Relaxed structures: BaGaGe

In BaGaGe, one Ba atom in 12 (site 2 of 2) was replaced by Ca, Sr or La. All runs used one cell of 36 atoms, in which the atoms and the lattice relaxed.

BaGaGe (P63/mmc), relaxed in HSEsol:
{"group": "P6_3/mmc", "cell": {"a": 4.283, "c": 20.352}, "sites": [["Ba", "2a", 0, 0, 0], ["Ba", "2b", 0, 0, 0.25], ["Ga", "4f", "1/3", "2/3", 0.137], ["Ge", "4f", "1/3", "2/3", 0.6151]]}

Ca substituting for Ba (site 2 of 2) in BaGaGe (P63/mmc), 1 in 12, relaxed in r2SCAN:
{"group": "P-62m", "cell": {"a": 7.488, "c": 20.386}, "sites": [["Ba", "1a", 0, 0, 0], ["Ba", "2c", "1/3", "2/3", 0], ["Ba", "2d", "1/3", "2/3", 0.5], ["Ba", "2e", 0, 0, 0.2526], ["Ba", "4h", "1/3", "2/3", 0.2528], ["Ca", "1b", 0, 0, 0.5], ["Ga", "6i", 0, 0.3333, 0.1142], ["Ga", "6i", 0, 0.6739, 0.393], ["Ge", "6i", 0, 0.3365, 0.3686], ["Ge", "6i", 0, 0.6666, 0.137]]}

Ca substituting for Ba (site 2 of 2) in BaGaGe (P63/mmc), 1 in 12, relaxed in PBEsol:
{"group": "P-62m", "cell": {"a": 7.46, "c": 19.842}, "sites": [["Ba", "1a", 0, 0, 0], ["Ba", "2c", "1/3", "2/3", 0], ["Ba", "2d", "1/3", "2/3", 0.5], ["Ba", "2e", 0, 0, 0.2531], ["Ba", "4h", "1/3", "2/3", 0.2532], ["Ca", "1b", 0, 0, 0.5], ["Ga", "6i", 0, 0.3333, 0.114], ["Ga", "6i", 0, 0.6742, 0.394], ["Ge", "6i", 0, 0.337, 0.3694], ["Ge", "6i", 0, 0.6666, 0.137]]}

Ca substituting for Ba (site 2 of 2) in BaGaGe (P63/mmc), 1 in 12, relaxed in HSE06:
{"group": "P-62m", "cell": {"a": 7.499, "c": 20.384}, "sites": [["Ba", "1b", 0, 0, 0.5], ["Ba", "2c", "1/3", "2/3", 0], ["Ba", "2d", "1/3", "2/3", 0.5], ["Ba", "2e", 0, 0, 0.2474], ["Ba", "4h", "1/3", "2/3", 0.2473], ["Ca", "1a", 0, 0, 0], ["Ga", "6i", 0, 0.3264, 0.1061], ["Ga", "6i", 0, 0.6667, 0.3868], ["Ge", "6i", 0, 0.3333, 0.3626], ["Ge", "6i", 0, 0.6631, 0.1317]]}

Ca substituting for Ba (site 2 of 2) in BaGaGe (P63/mmc), 1 in 12, relaxed in HSEsol:
{"group": "P-62m", "cell": {"a": 7.405, "c": 20.135}, "sites": [["Ba", "1b", 0, 0, 0.5], ["Ba", "2c", "1/3", "2/3", 0], ["Ba", "2d", "1/3", "2/3", 0.5], ["Ba", "2e", 0, 0, 0.2475], ["Ba", "4h", "1/3", "2/3", 0.2472], ["Ca", "1a", 0, 0, 0], ["Ga", "6i", 0, 0.3268, 0.107], ["Ga", "6i", 0, 0.6667, 0.386], ["Ge", "6i", 0, 0.3334, 0.3632], ["Ge", "6i", 0, 0.6633, 0.1313]]}

Sr substituting for Ba (site 2 of 2) in BaGaGe (P63/mmc), 1 in 12, relaxed in r2SCAN:
{"group": "P-62m", "cell": {"a": 7.496, "c": 20.483}, "sites": [["Ba", "1a", 0, 0, 0], ["Ba", "2c", "1/3", "2/3", 0], ["Ba", "2d", "1/3", "2/3", 0.5], ["Ba", "2e", 0, 0, 0.2514], ["Ba", "4h", "1/3", "2/3", 0.2516], ["Ga", "6i", 0, 0.3333, 0.1137], ["Ga", "6i", 0, 0.6699, 0.3901], ["Ge", "6i", 0, 0.3348, 0.3671], ["Ge", "6i", 0, 0.6666, 0.1361], ["Sr", "1b", 0, 0, 0.5]]}

Sr substituting for Ba (site 2 of 2) in BaGaGe (P63/mmc), 1 in 12, relaxed in PBEsol:
{"group": "P-62m", "cell": {"a": 7.465, "c": 19.949}, "sites": [["Ba", "1a", 0, 0, 0], ["Ba", "2c", "1/3", "2/3", 0], ["Ba", "2d", "1/3", "2/3", 0.5], ["Ba", "2e", 0, 0, 0.2515], ["Ba", "4h", "1/3", "2/3", 0.2517], ["Ga", "6i", 0, 0.3333, 0.1135], ["Ga", "6i", 0, 0.6699, 0.3906], ["Ge", "6i", 0, 0.3349, 0.3677], ["Ge", "6i", 0, 0.6666, 0.136], ["Sr", "1b", 0, 0, 0.5]]}

Sr substituting for Ba (site 2 of 2) in BaGaGe (P63/mmc), 1 in 12, relaxed in HSE06:
{"group": "P-62m", "cell": {"a": 7.507, "c": 20.477}, "sites": [["Ba", "1a", 0, 0, 0], ["Ba", "2c", "1/3", "2/3", 0], ["Ba", "2d", "1/3", "2/3", 0.5], ["Ba", "2e", 0, 0, 0.2513], ["Ba", "4h", "1/3", "2/3", 0.2515], ["Ga", "6i", 0, 0.3333, 0.1128], ["Ga", "6i", 0, 0.6697, 0.3908], ["Ge", "6i", 0, 0.3349, 0.3667], ["Ge", "6i", 0, 0.6666, 0.1365], ["Sr", "1b", 0, 0, 0.5]]}

Sr substituting for Ba (site 2 of 2) in BaGaGe (P63/mmc), 1 in 12, relaxed in HSEsol:
{"group": "P-62m", "cell": {"a": 7.411, "c": 20.224}, "sites": [["Ba", "1b", 0, 0, 0.5], ["Ba", "2c", "1/3", "2/3", 0], ["Ba", "2d", "1/3", "2/3", 0.5], ["Ba", "2e", 0, 0, 0.2486], ["Ba", "4h", "1/3", "2/3", 0.2484], ["Ga", "6i", 0, 0.3305, 0.1098], ["Ga", "6i", 0, 0.6667, 0.3865], ["Ge", "6i", 0, 0.3334, 0.364], ["Ge", "6i", 0, 0.6652, 0.1326], ["Sr", "1a", 0, 0, 0]]}

La substituting for Ba (site 2 of 2) in BaGaGe (P63/mmc), 1 in 12, relaxed in r2SCAN:
{"group": "P-62m", "cell": {"a": 7.495, "c": 20.363}, "sites": [["Ba", "1b", 0, 0, 0.5], ["Ba", "2c", "1/3", "2/3", 0], ["Ba", "2d", "1/3", "2/3", 0.5], ["Ba", "2e", 0, 0, 0.2463], ["Ba", "4h", "1/3", "2/3", 0.2466], ["Ga", "6i", 0, 0.3278, 0.1051], ["Ga", "6i", 0, 0.6667, 0.386], ["Ge", "6i", 0, 0.3333, 0.363], ["Ge", "6i", 0, 0.6664, 0.132], ["La", "1a", 0, 0, 0]]}

La substituting for Ba (site 2 of 2) in BaGaGe (P63/mmc), 1 in 12, relaxed in PBEsol:
{"group": "P-62m", "cell": {"a": 7.468, "c": 19.805}, "sites": [["Ba", "1a", 0, 0, 0], ["Ba", "2c", "1/3", "2/3", 0], ["Ba", "2d", "1/3", "2/3", 0.5], ["Ba", "2e", 0, 0, 0.2539], ["Ba", "4h", "1/3", "2/3", 0.2536], ["Ga", "6i", 0, 0.3333, 0.1135], ["Ga", "6i", 0, 0.6718, 0.3957], ["Ge", "6i", 0, 0.3332, 0.3689], ["Ge", "6i", 0, 0.6667, 0.137], ["La", "1b", 0, 0, 0.5]]}

La substituting for Ba (site 2 of 2) in BaGaGe (P63/mmc), 1 in 12, relaxed in HSE06:
{"group": "P-62m", "cell": {"a": 7.511, "c": 20.294}, "sites": [["Ba", "1a", 0, 0, 0], ["Ba", "2c", "1/3", "2/3", 0], ["Ba", "2d", "1/3", "2/3", 0.5], ["Ba", "2e", 0, 0, 0.2545], ["Ba", "4h", "1/3", "2/3", 0.254], ["Ga", "6i", 0, 0.3333, 0.1133], ["Ga", "6i", 0, 0.6719, 0.3969], ["Ge", "6i", 0, 0.3334, 0.3679], ["Ge", "6i", 0, 0.6667, 0.1373], ["La", "1b", 0, 0, 0.5]]}

La substituting for Ba (site 2 of 2) in BaGaGe (P63/mmc), 1 in 12, relaxed in HSEsol:
{"group": "P-62m", "cell": {"a": 7.42, "c": 20.047}, "sites": [["Ba", "1a", 0, 0, 0], ["Ba", "2c", "1/3", "2/3", 0], ["Ba", "2d", "1/3", "2/3", 0.5], ["Ba", "2e", 0, 0, 0.2543], ["Ba", "4h", "1/3", "2/3", 0.2539], ["Ga", "6i", 0, 0.3333, 0.1138], ["Ga", "6i", 0, 0.6715, 0.3962], ["Ge", "6i", 0, 0.3334, 0.3684], ["Ge", "6i", 0, 0.6667, 0.137], ["La", "1b", 0, 0, 0.5]]}
